Relaxed structures: TiIr3

In TiIr3, one Ti atom in 6 was replaced by V, Nb or Mo. All runs used one cell of 24 atoms, in which the atoms and the lattice relaxed.

TiIr3 (P63/mmc), relaxed in HSE12s:
{"group": "P6_3/mmc", "cell": {"a": 5.449, "c": 4.367}, "sites": [["Ir", "6h", 0.1657, 0.3314, 0.75], ["Ti", "2c", "1/3", "2/3", 0.25]]}

TiIr3 (P63/mmc), relaxed in HSE06:
{"group": "P6_3/mmc", "cell": {"a": 5.464, "c": 4.376}, "sites": [["Ir", "6h", 0.1658, 0.3316, 0.25], ["Ti", "2d", "1/3", "2/3", 0.75]]}

V substituting for Ti in TiIr3 (P63/mmc), 1 in 6, relaxed in r2SCAN:
{"group": "R32", "cell": {"a": 9.476, "c": 13.175}, "sites": [["Ir", "9d", 0, 0.501, 0], ["Ir", "9e", 0, 0.8319, 0.5], ["Ir", "18f", 0.0003, 0.8338, 0.8342], ["Ir", "18f", 0.0017, 0.502, 0.6664], ["Ti", "6c", 0, 0, 0.3342], ["Ti", "9e", 0, 0.3331, 0.5], ["V", "3a", 0, 0, 0]]}

V substituting for Ti in TiIr3 (P63/mmc), 1 in 6, relaxed in PBEsol:
{"group": "R32", "cell": {"a": 9.43, "c": 13.118}, "sites": [["Ir", "9d", 0, 0.832, 0], ["Ir", "9e", 0, 0.5009, 0.5], ["Ir", "18f", 0.0003, 0.8338, 0.3342], ["Ir", "18f", 0.0017, 0.5018, 0.1664], ["Ti", "6c", 0, 0, 0.1659], ["Ti", "9d", 0, 0.3331, 0], ["V", "3b", 0, 0, 0.5]]}

V substituting for Ti in TiIr3 (P63/mmc), 1 in 6, relaxed in r2SCAN+SOC:
{"group": "R32", "cell": {"a": 9.474, "c": 13.177}, "sites": [["Ir", "9d", 0, 0.832, 0], ["Ir", "9e", 0, 0.501, 0.5], ["Ir", "18f", 0.0002, 0.8339, 0.3343], ["Ir", "18f", 0.0018, 0.502, 0.1664], ["Ti", "6c", 0, 0, 0.1658], ["Ti", "9d", 0, 0.3331, 0], ["V", "3b", 0, 0, 0.5]]}

V substituting for Ti in TiIr3 (P63/mmc), 1 in 6, relaxed in HSE12s:
{"group": "R32", "cell": {"a": 9.407, "c": 13.086}, "sites": [["Ir", "9d", 0, 0.8317, 0], ["Ir", "9e", 0, 0.5012, 0.5], ["Ir", "18f", 0.0002, 0.8337, 0.3344], ["Ir", "18f", 0.0016, 0.5021, 0.1663], ["Ti", "6c", 0, 0, 0.1658], ["Ti", "9d", 0, 0.3331, 0], ["V", "3b", 0, 0, 0.5]]}

V substituting for Ti in TiIr3 (P63/mmc), 1 in 6, relaxed in HSE06:
{"group": "R32", "cell": {"a": 9.43, "c": 13.122}, "sites": [["Ir", "9d", 0, 0.8317, 0], ["Ir", "9e", 0, 0.5012, 0.5], ["Ir", "18f", 0.0002, 0.8337, 0.3343], ["Ir", "18f", 0.0017, 0.5021, 0.1663], ["Ti", "6c", 0, 0, 0.1657], ["Ti", "9d", 0, 0.3331, 0], ["V", "3b", 0, 0, 0.5]]}

Nb substituting for Ti in TiIr3 (P63/mmc), 1 in 6, relaxed in r2SCAN:
{"group": "R32", "cell": {"a": 9.513, "c": 13.238}, "sites": [["Ir", "9d", 0, 0.5007, 0], ["Ir", "9e", 0, 0.8327, 0.5], ["Ir", "18f", 0, 0.8313, 0.167], ["Ir", "18f", 0.0013, 0.5018, 0.3333], ["Nb", "3a", 0, 0, 0], ["Ti", "6c", 0, 0, 0.3336], ["Ti", "9e", 0, 0.3335, 0.5]]}

Nb substituting for Ti in TiIr3 (P63/mmc), 1 in 6, relaxed in PBEsol:
{"group": "R32", "cell": {"a": 9.467, "c": 13.18}, "sites": [["Ir", "9d", 0, 0.8328, 0], ["Ir", "9e", 0, 0.5006, 0.5], ["Ir", "18f", 0, 0.8314, 0.6671], ["Ir", "18f", 0.0014, 0.5016, 0.8333], ["Nb", "3b", 0, 0, 0.5], ["Ti", "6c", 0, 0, 0.1665], ["Ti", "9d", 0, 0.3335, 0]]}

Nb substituting for Ti in TiIr3 (P63/mmc), 1 in 6, relaxed in r2SCAN+SOC:
{"group": "R32", "cell": {"a": 9.511, "c": 13.242}, "sites": [["Ir", "9d", 0, 0.5006, 0], ["Ir", "9e", 0, 0.8328, 0.5], ["Ir", "18f", 0, 0.8312, 0.167], ["Ir", "18f", 0.0014, 0.5017, 0.3333], ["Nb", "3a", 0, 0, 0], ["Ti", "6c", 0, 0, 0.3333], ["Ti", "9e", 0, 0.3337, 0.5]]}

Nb substituting for Ti in TiIr3 (P63/mmc), 1 in 6, relaxed in HSE12s:
{"group": "R32", "cell": {"a": 9.445, "c": 13.15}, "sites": [["Ir", "9d", 0, 0.8324, 0], ["Ir", "9e", 0, 0.5009, 0.5], ["Ir", "18f", 0, 0.8313, 0.6669], ["Ir", "18f", 0.0012, 0.502, 0.8333], ["Nb", "3b", 0, 0, 0.5], ["Ti", "6c", 0, 0, 0.1662], ["Ti", "9d", 0, 0.3335, 0]]}

Nb substituting for Ti in TiIr3 (P63/mmc), 1 in 6, relaxed in HSE06:
{"group": "R32", "cell": {"a": 9.468, "c": 13.184}, "sites": [["Ir", "9d", 0, 0.5009, 0], ["Ir", "9e", 0, 0.8325, 0.5], ["Ir", "18f", 0, 0.8313, 0.167], ["Ir", "18f", 0.0013, 0.502, 0.3334], ["Nb", "3a", 0, 0, 0], ["Ti", "6c", 0, 0, 0.3338], ["Ti", "9e", 0, 0.3335, 0.5]]}

Mo substituting for Ti in TiIr3 (P63/mmc), 1 in 6, relaxed in r2SCAN:
{"group": "R32", "cell": {"a": 9.49, "c": 13.217}, "sites": [["Ir", "9d", 0, 0.832, 0], ["Ir", "9e", 0, 0.5011, 0.5], ["Ir", "18f", 0.0003, 0.8328, 0.3336], ["Ir", "18f", 0.0005, 0.5018, 0.1664], ["Mo", "3b", 0, 0, 0.5], ["Ti", "6c", 0, 0, 0.1653], ["Ti", "9d", 0, 0.3329, 0]]}

Mo substituting for Ti in TiIr3 (P63/mmc), 1 in 6, relaxed in PBEsol:
{"group": "R32", "cell": {"a": 9.445, "c": 13.158}, "sites": [["Ir", "9d", 0, 0.8321, 0], ["Ir", "9e", 0, 0.5009, 0.5], ["Ir", "18f", 0.0003, 0.8328, 0.3335], ["Ir", "18f", 0.0005, 0.5016, 0.1664], ["Mo", "3b", 0, 0, 0.5], ["Ti", "6c", 0, 0, 0.1652], ["Ti", "9d", 0, 0.3329, 0]]}

Mo substituting for Ti in TiIr3 (P63/mmc), 1 in 6, relaxed in r2SCAN+SOC:
{"group": "R32", "cell": {"a": 9.488, "c": 13.218}, "sites": [["Ir", "9d", 0, 0.832, 0], ["Ir", "9e", 0, 0.501, 0.5], ["Ir", "18f", 0.0003, 0.8328, 0.3336], ["Ir", "18f", 0.0005, 0.5017, 0.1664], ["Mo", "3b", 0, 0, 0.5], ["Ti", "6c", 0, 0, 0.1652], ["Ti", "9d", 0, 0.333, 0]]}

Mo substituting for Ti in TiIr3 (P63/mmc), 1 in 6, relaxed in HSE12s:
{"group": "R32", "cell": {"a": 9.419, "c": 13.129}, "sites": [["Ir", "9d", 0, 0.8318, 0], ["Ir", "9e", 0, 0.5013, 0.5], ["Ir", "18f", 0.0003, 0.8327, 0.3338], ["Ir", "18f", 0.0006, 0.5021, 0.1664], ["Mo", "3b", 0, 0, 0.5], ["Ti", "6c", 0, 0, 0.1651], ["Ti", "9d", 0, 0.3327, 0]]}

Mo substituting for Ti in TiIr3 (P63/mmc), 1 in 6, relaxed in HSE06:
{"group": "R32", "cell": {"a": 9.443, "c": 13.162}, "sites": [["Ir", "9d", 0, 0.5012, 0], ["Ir", "9e", 0, 0.8318, 0.5], ["Ir", "18f", 0.0003, 0.8327, 0.8338], ["Ir", "18f", 0.0006, 0.502, 0.6664], ["Mo", "3a", 0, 0, 0], ["Ti", "6c", 0, 0, 0.335], ["Ti", "9e", 0, 0.3327, 0.5]]}
